Relaxed structures: NiCu5Al4

Films of NiCu5Al4 with (010) faces were cut to different thicknesses. Each has the bulk's composition, and bare surfaces. Indices refer to the conventional cell of the ordered crystal (Cm). The in-plane lattice was held at the bulk's, and all atoms relaxed.

The (010) surface of NiCu5Al4 (Cm), 4.1 Å film, relaxed in r2SCAN:
20
Lattice="9.9406 -0.0062 0 -0.2017 6.4916 0 0 0 15.0327" pbc="T T F"
Al 0.794 0.414 6.363
Cu 1.953 2.602 6.403
Al 4.186 4.478 6.38
Cu 5.162 2.208 6.48
Al 9.629 3.971 6.48
Cu 6.841 4.152 6.481
Cu 5.768 6.377 6.459
Cu 3.378 0.354 6.555
Al 7.575 1.767 6.66
Ni 8.379 6.101 6.879
Ni 3.51 2.858 8.153
Al 2.504 5.016 8.373
Cu 8.247 3.597 8.478
Al 4.76 0.728 8.553
Cu 1.971 0.909 8.552
Cu 0.899 3.134 8.573
Cu 0.091 5.457 8.552
Cu 6.822 5.844 8.63
Al 9.257 1.229 8.653
Al 5.663 3.657 8.669

The (010) surface of NiCu5Al4 (Cm), 4.1 Å film, relaxed in PBEsol:
20
Lattice="9.9153 -0.0061 0 -0.2011 6.4716 0 0 0 15.0327" pbc="T T F"
Al 0.795 0.445 6.357
Cu 1.986 2.617 6.416
Al 4.144 4.451 6.371
Cu 5.131 2.198 6.489
Al 9.648 3.954 6.46
Cu 6.808 4.136 6.477
Cu 5.737 6.346 6.457
Cu 3.375 0.357 6.587
Al 7.541 1.755 6.651
Ni 8.364 6.066 6.841
Ni 3.506 2.834 8.192
Cu 8.232 3.59 8.445
Al 2.483 4.994 8.381
Cu 0.073 5.437 8.544
Al 4.791 0.722 8.573
Cu 1.95 0.903 8.556
Cu 0.88 3.113 8.576
Cu 6.843 5.849 8.617
Al 9.202 1.212 8.662
Al 5.652 3.677 8.675

The (010) surface of NiCu5Al4 (Cm), 6.1 Å film, relaxed in r2SCAN:
30
Lattice="9.9406 -0.0062 0 -0.2017 6.4916 0 0 0 17.0653" pbc="T T F"
Al 0.777 0.537 6.362
Al 7.538 1.817 6.408
Al 9.609 4.004 6.433
Cu 6.874 4.169 6.433
Cu 5.766 6.387 6.442
Cu 5.017 2.19 6.523
Cu 3.359 0.288 6.591
Cu 2.195 2.613 6.572
Al 4.211 4.494 6.597
Ni 8.358 6.162 6.652
Al 4.811 0.641 8.533
Cu 1.957 0.951 8.533
Al 9.085 1.163 8.533
Ni 3.57 2.97 8.533
Cu 0.803 3.13 8.533
Al 5.89 3.347 8.533
Cu 8.282 3.513 8.533
Al 2.377 5.056 8.533
Cu -0.038 5.477 8.533
Cu 6.907 5.71 8.533
Ni 8.358 6.162 10.413
Cu 3.359 0.288 10.474
Cu 5.017 2.19 10.542
Cu 2.195 2.613 10.493
Al 4.211 4.494 10.468
Al 9.609 4.004 10.632
Cu 6.874 4.169 10.633
Cu 5.766 6.387 10.623
Al 0.777 0.537 10.703
Al 7.538 1.817 10.658

The (010) surface of NiCu5Al4 (Cm), 6.1 Å film, relaxed in PBEsol:
30
Lattice="9.9153 -0.0061 0 -0.2011 6.4716 0 0 0 17.0653" pbc="T T F"
Al 0.782 0.539 6.358
Al 7.514 1.801 6.381
Al 9.624 3.985 6.43
Cu 6.855 4.151 6.433
Cu 5.743 6.357 6.435
Cu 4.999 2.185 6.519
Cu 3.354 0.292 6.593
Cu 2.19 2.615 6.571
Al 4.175 4.472 6.573
Ni 8.337 6.129 6.657
Al 4.822 0.635 8.533
Cu 1.956 0.95 8.533
Al 9.043 1.172 8.533
Ni 3.559 2.949 8.533
Cu 0.796 3.111 8.533
Al 5.873 3.349 8.533
Cu 8.265 3.537 8.533
Al 2.364 5.037 8.533
Cu -0.038 5.474 8.533
Cu 6.885 5.71 8.533
Ni 8.337 6.129 10.408
Cu 3.354 0.292 10.472
Cu 4.999 2.185 10.546
Cu 2.19 2.615 10.494
Al 4.175 4.472 10.492
Al 9.624 3.985 10.636
Cu 6.855 4.151 10.632
Cu 5.743 6.357 10.631
Al 0.782 0.539 10.707
Al 7.514 1.801 10.684

The (010) surface of NiCu5Al4 (Cm), 8.1 Å film, relaxed in r2SCAN:
40
Lattice="9.9406 -0.0062 0 -0.2017 6.4916 0 0 0 19.098" pbc="T T F"
Al 0.771 0.551 6.411
Al 9.609 4.041 6.431
Cu 3.39 0.297 6.539
Al 7.563 1.839 6.488
Cu 5.029 2.195 6.526
Cu 2.209 2.643 6.507
Cu 6.883 4.187 6.47
Al 4.251 4.5 6.515
Cu 5.794 6.406 6.488
Ni 8.352 6.173 6.681
Al 2.312 5.063 8.303
Al 4.785 0.67 8.533
Cu 2.047 0.969 8.504
Ni 3.545 3.013 8.499
Cu 0.802 3.089 8.457
Cu 8.255 3.466 8.542
Al 9.094 1.157 8.648
Al 5.845 3.413 8.551
Cu -0.117 5.433 8.561
Cu 6.969 5.75 8.605
Al 0.976 0.17 10.547
Cu 4.955 2.184 10.537
Cu 2.1 2.507 10.493
Al 4.022 4.406 10.45
Cu 3.386 0.224 10.556
Al 9.654 3.913 10.565
Cu 6.917 4.212 10.594
Cu 5.671 6.332 10.641
Ni 8.415 6.256 10.599
Al 7.383 1.814 10.795
Ni 3.483 2.93 12.417
Cu 2.014 0.944 12.628
Al 9.322 1.251 12.583
Cu 0.924 3.163 12.61
Cu 8.259 3.54 12.559
Al 2.492 5.088 12.61
Cu -0.043 5.444 12.572
Cu 7.078 5.885 12.591
Al 4.74 0.799 12.667
Al 5.64 3.793 12.687

The (010) surface of NiCu5Al4 (Cm), 8.1 Å film, relaxed in PBEsol:
40
Lattice="9.9153 -0.0061 0 -0.2011 6.4716 0 0 0 19.098" pbc="T T F"
Al 0.761 0.591 6.415
Al 9.621 4.036 6.423
Cu 3.384 0.301 6.534
Al 7.542 1.832 6.476
Cu 5.011 2.184 6.526
Cu 2.214 2.652 6.511
Cu 6.867 4.175 6.463
Al 4.241 4.48 6.479
Cu 5.78 6.383 6.482
Ni 8.332 6.149 6.688
Al 2.284 5.024 8.236
Al 4.792 0.648 8.535
Cu 2.062 0.952 8.508
Ni 3.537 2.987 8.505
Cu 0.79 3.054 8.457
Al 5.832 3.409 8.549
Cu 8.24 3.48 8.523
Cu -0.119 5.426 8.567
Cu 6.943 5.734 8.607
Al 9.028 1.158 8.666
Al 3.969 4.397 10.432
Al 0.975 0.176 10.549
Cu 4.939 2.187 10.531
Cu 2.086 2.502 10.491
Cu 3.383 0.247 10.575
Al 9.649 3.881 10.563
Cu 6.919 4.185 10.59
Ni 8.394 6.22 10.593
Cu 5.647 6.287 10.641
Al 7.342 1.786 10.862
Ni 3.474 2.916 12.41
Cu 2.01 0.942 12.635
Al 9.3 1.241 12.619
Cu 0.923 3.15 12.616
Cu 8.241 3.534 12.564
Al 2.484 5.071 12.622
Cu -0.047 5.423 12.572
Cu 7.071 5.885 12.587
Al 4.764 0.803 12.675
Al 5.618 3.823 12.683
